Relaxed structures: Cs2GeF6

In Cs2GeF6, every Ge atom was replaced by Si or Sn. Each began in the structure of Cs2GeF6, and the atoms and the lattice relaxed within its symmetry.

Cs2GeF6 (Fm-3m), relaxed in PBEsol (VASP):
{"group": "Fm-3m", "cell": {"a": 8.926}, "sites": [["Cs", "8c", 0.25, 0.25, 0.25], ["F", "24e", 0, 0, 0.2041], ["Ge", "4a", 0, 0, 0]]}

Cs2SiF6 (Fm-3m), relaxed in PBEsol (VASP):
{"group": "Fm-3m", "cell": {"a": 8.825}, "sites": [["Cs", "8c", 0.25, 0.25, 0.25], ["F", "24e", 0, 0, 0.1941], ["Si", "4a", 0, 0, 0]]}

Cs2SnF6 (Fm-3m), relaxed in PBEsol (VASP):
{"group": "Fm-3m", "cell": {"a": 9.113}, "sites": [["Cs", "8c", 0.25, 0.25, 0.25], ["F", "24e", 0, 0, 0.2182], ["Sn", "4a", 0, 0, 0]]}

Cs2SnF6 (Fm-3m), relaxed in LDA (GPAW):
{"group": "Fm-3m", "cell": {"a": 8.784}, "sites": [["Cs", "8c", 0.25, 0.25, 0.25], ["F", "24e", 0, 0, 0.2228], ["Sn", "4a", 0, 0, 0]]}

Cs2SnF6 (Fm-3m), relaxed in r2SCAN (GPAW):
{"group": "Fm-3m", "cell": {"a": 9.12}, "sites": [["Cs", "8c", 0.25, 0.25, 0.25], ["F", "24e", 0, 0, 0.216], ["Sn", "4a", 0, 0, 0]]}

Cs2SnF6 (Fm-3m), held on the lattice of Cs2GeF6, relaxed in PBEsol (VASP):
{"group": "Fm-3m", "cell": {"a": 8.93}, "sites": [["Cs", "8c", 0.25, 0.25, 0.25], ["F", "24e", 0, 0, 0.2224], ["Sn", "4a", 0, 0, 0]]}

Cs2SnF6 (Fm-3m), held on the lattice of Cs2GeF6, relaxed in LDA (GPAW):
{"group": "Fm-3m", "cell": {"a": 8.647}, "sites": [["Cs", "8c", 0.25, 0.25, 0.25], ["F", "24e", 0, 0, 0.2262], ["Sn", "4a", 0, 0, 0]]}
